Relaxed structures: InGaAl2As2Sb2

Biaxial strain was applied to InGaAl2As2Sb2 in the (001) plane. Positive strain is tensile. Indices refer to the conventional cell of the ordered crystal (Pm). The atoms and the rest of the lattice relaxed, so that the only stress is the imposed one.

InGaAl2As2Sb2 (Pm), relaxed in r2SCAN (VASP):
{"group": "Pm", "cell": {"a": 7.376, "b": 4.258, "c": 7.406, "beta": 109.23}, "sites": [["Al", "1a", 0.5056, 0, 0.5171], ["Al", "1a", 0.9939, 0, 0.9816], ["As", "1a", 0.8749, 0, 0.625], ["As", "1b", 0.3712, 0.5, 0.611], ["Ga", "1b", 0.0048, 0.5, 0.5121], ["In", "1b", 0.4951, 0.5, 0.9843], ["Sb", "1a", 0.3663, 0, 0.1389], ["Sb", "1b", 0.8882, 0.5, 0.13]]}

InGaAl2As2Sb2 (Pm), -2.4% biaxial strain in the (001) plane, relaxed in r2SCAN (VASP):
{"group": "Pm", "cell": {"a": 7.2, "b": 4.156, "c": 7.471, "beta": 108.55}, "sites": [["Al", "1a", 0.5065, 0, 0.5153], ["Al", "1a", 0.9938, 0, 0.9804], ["As", "1a", 0.8767, 0, 0.6281], ["As", "1b", 0.3707, 0.5, 0.6111], ["Ga", "1b", 0.0031, 0.5, 0.5104], ["In", "1b", 0.4925, 0.5, 0.9781], ["Sb", "1a", 0.3682, 0, 0.1429], ["Sb", "1b", 0.8885, 0.5, 0.1336]]}

InGaAl2As2Sb2 (Pm), -2.4% biaxial strain in the (001) plane, relaxed in PBE (VASP):
{"group": "Pm", "cell": {"a": 7.282, "b": 4.203, "c": 7.549, "beta": 108.54}, "sites": [["Al", "1a", 0.5068, 0, 0.5152], ["Al", "1a", 0.9934, 0, 0.9804], ["As", "1a", 0.8762, 0, 0.6282], ["As", "1b", 0.3719, 0.5, 0.6114], ["Ga", "1b", 0.0035, 0.5, 0.5103], ["In", "1b", 0.4927, 0.5, 0.9789], ["Sb", "1a", 0.3673, 0, 0.1429], ["Sb", "1b", 0.8884, 0.5, 0.1326]]}

InGaAl2As2Sb2 (Pm), -1.2% biaxial strain in the (001) plane, relaxed in r2SCAN (VASP):
{"group": "Pm", "cell": {"a": 7.288, "b": 4.207, "c": 7.438, "beta": 108.89}, "sites": [["Al", "1a", 0.506, 0, 0.5164], ["Al", "1a", 0.9939, 0, 0.9808], ["As", "1a", 0.8757, 0, 0.6264], ["As", "1b", 0.3709, 0.5, 0.6113], ["Ga", "1b", 0.0038, 0.5, 0.511], ["In", "1b", 0.494, 0.5, 0.9815], ["Sb", "1a", 0.3673, 0, 0.141], ["Sb", "1b", 0.8885, 0.5, 0.1316]]}

InGaAl2As2Sb2 (Pm), -1.2% biaxial strain in the (001) plane, relaxed in PBE (VASP):
{"group": "Pm", "cell": {"a": 7.371, "b": 4.254, "c": 7.514, "beta": 108.91}, "sites": [["Al", "1a", 0.5062, 0, 0.5161], ["Al", "1a", 0.9936, 0, 0.9811], ["As", "1a", 0.8754, 0, 0.6265], ["As", "1b", 0.372, 0.5, 0.6114], ["Ga", "1b", 0.0042, 0.5, 0.511], ["In", "1b", 0.4939, 0.5, 0.9822], ["Sb", "1a", 0.3665, 0, 0.141], ["Sb", "1b", 0.8883, 0.5, 0.1306]]}

InGaAl2As2Sb2 (Pm), +1.2% biaxial strain in the (001) plane, relaxed in r2SCAN (VASP):
{"group": "Pm", "cell": {"a": 7.376, "b": 4.309, "c": 7.465, "beta": 109.56}, "sites": [["Al", "1a", 0.5176, 0, 0.5054], ["Al", "1a", 0.9825, 0, 0.9939], ["As", "1a", 0.6239, 0, 0.8743], ["As", "1b", 0.6106, 0.5, 0.3716], ["Ga", "1b", 0.5132, 0.5, 0.0058], ["In", "1b", 0.987, 0.5, 0.4961], ["Sb", "1a", 0.1367, 0, 0.3653], ["Sb", "1b", 0.1285, 0.5, 0.8878]]}

InGaAl2As2Sb2 (Pm), +1.2% biaxial strain in the (001) plane, relaxed in PBE (VASP):
{"group": "Pm", "cell": {"a": 7.453, "b": 4.358, "c": 7.55, "beta": 109.6}, "sites": [["Al", "1a", 0.5178, 0, 0.5057], ["Al", "1a", 0.983, 0, 0.9941], ["As", "1a", 0.6244, 0, 0.8738], ["As", "1b", 0.6106, 0.5, 0.3723], ["Ga", "1b", 0.5126, 0.5, 0.0053], ["In", "1b", 0.9874, 0.5, 0.496], ["Sb", "1a", 0.1371, 0, 0.3652], ["Sb", "1b", 0.1272, 0.5, 0.8876]]}

InGaAl2As2Sb2 (Pm), +2.4% biaxial strain in the (001) plane, relaxed in r2SCAN (VASP):
{"group": "Pm", "cell": {"a": 7.348, "b": 4.36, "c": 7.554, "beta": 109.9}, "sites": [["Al", "1a", 0.5184, 0, 0.5053], ["Al", "1a", 0.9836, 0, 0.9944], ["As", "1a", 0.6231, 0, 0.8737], ["As", "1b", 0.6102, 0.5, 0.3716], ["Ga", "1b", 0.5136, 0.5, 0.0061], ["In", "1b", 0.9893, 0.5, 0.4969], ["Sb", "1a", 0.135, 0, 0.3649], ["Sb", "1b", 0.1267, 0.5, 0.8872]]}

InGaAl2As2Sb2 (Pm), +2.4% biaxial strain in the (001) plane, relaxed in PBE (VASP):
{"group": "Pm", "cell": {"a": 7.425, "b": 4.409, "c": 7.64, "beta": 109.94}, "sites": [["Al", "1a", 0.5186, 0, 0.5057], ["Al", "1a", 0.9842, 0, 0.9946], ["As", "1a", 0.6237, 0, 0.8733], ["As", "1b", 0.6099, 0.5, 0.3723], ["Ga", "1b", 0.5133, 0.5, 0.0056], ["In", "1b", 0.9894, 0.5, 0.4966], ["Sb", "1a", 0.1353, 0, 0.3648], ["Sb", "1b", 0.1256, 0.5, 0.887]]}

InGaAl2As2Sb2 (Pm), +2.4% biaxial strain in the (001) plane, other dimensions held, relaxed in r2SCAN (VASP):
{"group": "Pm", "cell": {"a": 7.426, "b": 4.36, "c": 7.554, "beta": 109.65}, "sites": [["Al", "1a", 0.5172, 0, 0.505], ["Al", "1a", 0.9834, 0, 0.9945], ["As", "1a", 0.6245, 0, 0.8742], ["As", "1b", 0.6112, 0.5, 0.3719], ["Ga", "1b", 0.5127, 0.5, 0.0057], ["In", "1b", 0.9879, 0.5, 0.4963], ["Sb", "1a", 0.1357, 0, 0.3654], ["Sb", "1b", 0.1274, 0.5, 0.8872]]}

InGaAl2As2Sb2 (Pm), +2.4% biaxial strain in the (001) plane, other dimensions held, relaxed in PBE (VASP):
{"group": "Pm", "cell": {"a": 7.503, "b": 4.409, "c": 7.64, "beta": 109.68}, "sites": [["Al", "1a", 0.5173, 0, 0.5053], ["Al", "1a", 0.9839, 0, 0.9946], ["As", "1a", 0.625, 0, 0.8737], ["As", "1b", 0.6111, 0.5, 0.3727], ["Ga", "1b", 0.5124, 0.5, 0.0054], ["In", "1b", 0.9881, 0.5, 0.4961], ["Sb", "1a", 0.1359, 0, 0.3651], ["Sb", "1b", 0.1262, 0.5, 0.887]]}
